Relaxed structures: PtPdTe3Se

In PtPdTe3Se, every Pt atom was replaced by Sn or W. Each began in the structure of PtPdTe3Se, and the atoms and the lattice relaxed within its symmetry.

PtPdTe3Se (P3m1), relaxed in PBEsol (VASP):
{"group": "P3m1", "cell": {"a": 3.983, "c": 9.974}, "sites": [["Pd", "1a", 0, 0, 0.0112], ["Pt", "1a", 0, 0, 0.4939], ["Se", "1b", "1/3", "2/3", 0.1316], ["Te", "1b", "1/3", "2/3", 0.6317], ["Te", "1c", "2/3", "1/3", 0.3544], ["Te", "1c", "2/3", "1/3", 0.8773]]}

PtPdTe3Se (P3m1), relaxed in vdW-DF3-opt2 (Quantum ESPRESSO):
{"group": "P3m1", "cell": {"a": 4.021, "c": 10.139}, "sites": [["Pd", "1a", 0, 0, 0.0117], ["Pt", "1a", 0, 0, 0.4939], ["Se", "1b", "1/3", "2/3", 0.132], ["Te", "1b", "1/3", "2/3", 0.6326], ["Te", "1c", "2/3", "1/3", 0.3539], ["Te", "1c", "2/3", "1/3", 0.876]]}

PtPdTe3Se (P3m1), relaxed in r2SCAN (VASP):
{"group": "P3m1", "cell": {"a": 3.998, "c": 10.462}, "sites": [["Pd", "1a", 0, 0, 0.0115], ["Pt", "1a", 0, 0, 0.4929], ["Se", "1b", "1/3", "2/3", 0.1292], ["Te", "1b", "1/3", "2/3", 0.6252], ["Te", "1c", "2/3", "1/3", 0.3592], ["Te", "1c", "2/3", "1/3", 0.882]]}

PtPdTe3Se (P3m1), relaxed in LDA (SIESTA):
{"group": "P3m1", "cell": {"a": 3.957, "c": 10.065}, "sites": [["Pd", "1a", 0, 0, 0.0128], ["Pt", "1a", 0, 0, 0.4929], ["Se", "1b", "1/3", "2/3", 0.1327], ["Te", "1b", "1/3", "2/3", 0.6326], ["Te", "1c", "2/3", "1/3", 0.3519], ["Te", "1c", "2/3", "1/3", 0.877]]}

WPdTe3Se (P3m1), unstable to distortion according to a learned potential, relaxed in vdW-DF3-opt2 (Quantum ESPRESSO):
{"group": "P3m1", "cell": {"a": 3.741, "c": 12.045}, "sites": [["Pd", "1a", 0, 0, 0.0186], ["Se", "1b", "1/3", "2/3", 0.1298], ["Te", "1b", "1/3", "2/3", 0.6314], ["Te", "1c", "2/3", "1/3", 0.3436], ["Te", "1c", "2/3", "1/3", 0.8887], ["W", "1a", 0, 0, 0.488]]}

WPdTe3Se (P3m1), unstable to distortion according to a learned potential, relaxed in r2SCAN (VASP) (doubtful: it relaxed to a cell whose proportions differ from the given one's by over 8%):
{"group": "P3m1", "cell": {"a": 3.72, "c": 13.191}, "sites": [["Pd", "1a", 0, 0, 0.0189], ["Se", "1b", "1/3", "2/3", 0.1212], ["Te", "1b", "1/3", "2/3", 0.6169], ["Te", "1c", "2/3", "1/3", 0.3541], ["Te", "1c", "2/3", "1/3", 0.9032], ["W", "1a", 0, 0, 0.4856]]}

WPdTe3Se (P3m1), unstable to distortion according to a learned potential, relaxed in LDA (SIESTA):
{"group": "P3m1", "cell": {"a": 3.665, "c": 11.88}, "sites": [["Pd", "1a", 0, 0, 0.0181], ["Se", "1b", "1/3", "2/3", 0.132], ["Te", "1b", "1/3", "2/3", 0.6351], ["Te", "1c", "2/3", "1/3", 0.3409], ["Te", "1c", "2/3", "1/3", 0.8854], ["W", "1a", 0, 0, 0.4884]]}
